Crystal record: CsKAs2F8 (C2)

CsKAs2F8 was derived from CsAsF4 (C2) by replacing 50% of the Cs by K in an ordered pattern.

r2SCAN: meta-GGA DFT (VASP), gave the structure
HSE06: hybrid DFT (VASP), at the r2SCAN geometry
PBEsol: plane-wave DFT (VASP), relaxed for itself

Computing times, on virtual CPUs of a shared Intel Xeon server
Method | k-points | One run
r2SCAN (VASP) | 6×6×3 | 4.7 min on 6 CPUs
PBEsol (VASP) | 6×6×3 | 3.9 min on 2 CPUs
revTPSS (VASP) | 6×6×3 | 8.4 min on 4 CPUs
LMBJ (VASP) | 6×6×3 | 8.2 min on 2 CPUs
B1WC (VASP) | 3×3×2 | 1.7 min on 12 CPUs
HSE06 (VASP) | 3×3×2 | 2.1 min on 12 CPUs
HSE06+BSE (VASP) | 4×4×3 | 12 min on 16 CPUs
One run is the wall time to compute the 12-atom cell from scratch, at fixed geometry with those k-points, plus any analysis of its bands, orbitals and charges, which differs between methods. The time of a method with +BSE in its name includes its semilocal bands and screening, but not the run whose gap it borrows.

Optical values are for the mean permittivity over polarisations, from direct transitions, broadened by 0.1 eV or more, and lack excitons, local fields and phonons. They have a k-mesh of their own (8×8×4), which can leave them a few per cent off. For HSE06 they come from the transitions of r2SCAN, all moved by the difference between the direct gaps, which can jump by a few tenths of an eV where that gap changes its k-point or its bands. The onset of absorption is not the band gap. In tests on known crystals, it was typically 23% too low in PBEsol and 8% too low in r2SCAN, but 9% too high with the hybrid HSE06. In tests on transparent crystals, the index at 589 nm was typically 11% too high in PBEsol and 6% too high in r2SCAN, and 3 or 4% off with the hybrid HSE06.

Band gap (eV): r2SCAN gives 5.11, HSE06 gives 6.16, PBEsol gives 4.59
Formation energy (eV/atom): r2SCAN gives −2.581, PBEsol gives −2.427
Volume per atom (Å³): r2SCAN gives 18.76, PBEsol gives 18.89
Onset of strong absorption (10 per μm), in eV: r2SCAN gives 5.51, HSE06 gives 6.51, PBEsol gives 4.92
Reflectance at 589 nm (%): r2SCAN gives 4.5, HSE06 gives 4.0, PBEsol gives 5.5

In r2SCAN the gap is indirect; the valence edge is mainly F p and As s; the conduction edge is mainly As p and F p. The machine-learned potential SevenNet-l3i5 disagrees on the volume per atom, giving 20.43 Å³. Local-orbital vdW-DF-C09 in the program SIESTA has no result, as its relaxation didn't settle in 14 steps. Excitons were added by the Bethe-Salpeter equation (HSE06+BSE, in VASP), on PBEsol bands moved rigidly to the gap of HSE06. A supercell's folded zone can make an indirect gap and its exciton count as direct. In tests, such excitons' binding energies lay up to 35% above those of published calculations. The ions are held still. In a polar crystal their screening weakens the real binding, at times severalfold if it is well under 1 eV. The equation's k-mesh and limited bands can put its refractive index 5% off, or 10% near the absorption edge. HSE06's gap is often 1 to 3 eV too narrow in a wide-gap crystal, and about 1 eV in a thin film, which puts the excitons too low by as much, and an index up to 15% too high. In HSE06+BSE, the lowest direct exciton's binding energy is 2.19 eV, the lowest bright exciton's energy is 4.13 eV, the onset of strong absorption is 4.00 eV and the mean refractive index at 589 nm is 1.63. The binding energy counts from the smallest direct gap, and that exciton is bright.

At 0 K, the machine-learned potential SevenNet-l3i5 finds no imaginary vibration in a supercell of 48 atoms.

data_CsKAs2F8
_symmetry_space_group_name_H-M 'C2'
_symmetry_Int_Tables_number 5
_cell_length_a 12.313
_cell_length_b 4.574
_cell_length_c 8.221
_cell_angle_alpha 90
_cell_angle_beta 103.5
_cell_angle_gamma 90
loop_
_atom_site_label
_atom_site_fract_x
_atom_site_fract_y
_atom_site_fract_z
F1 0.0793 0.4848 0.1806
F2 0.1011 0.0384 0.7346
F3 0.259 0.2093 0.6042
F4 0.2257 0.7577 0.0811
As1 0.2404 0.4673 0.2274
K1 0 0.9805 0
Cs1 0 0.5221 0.5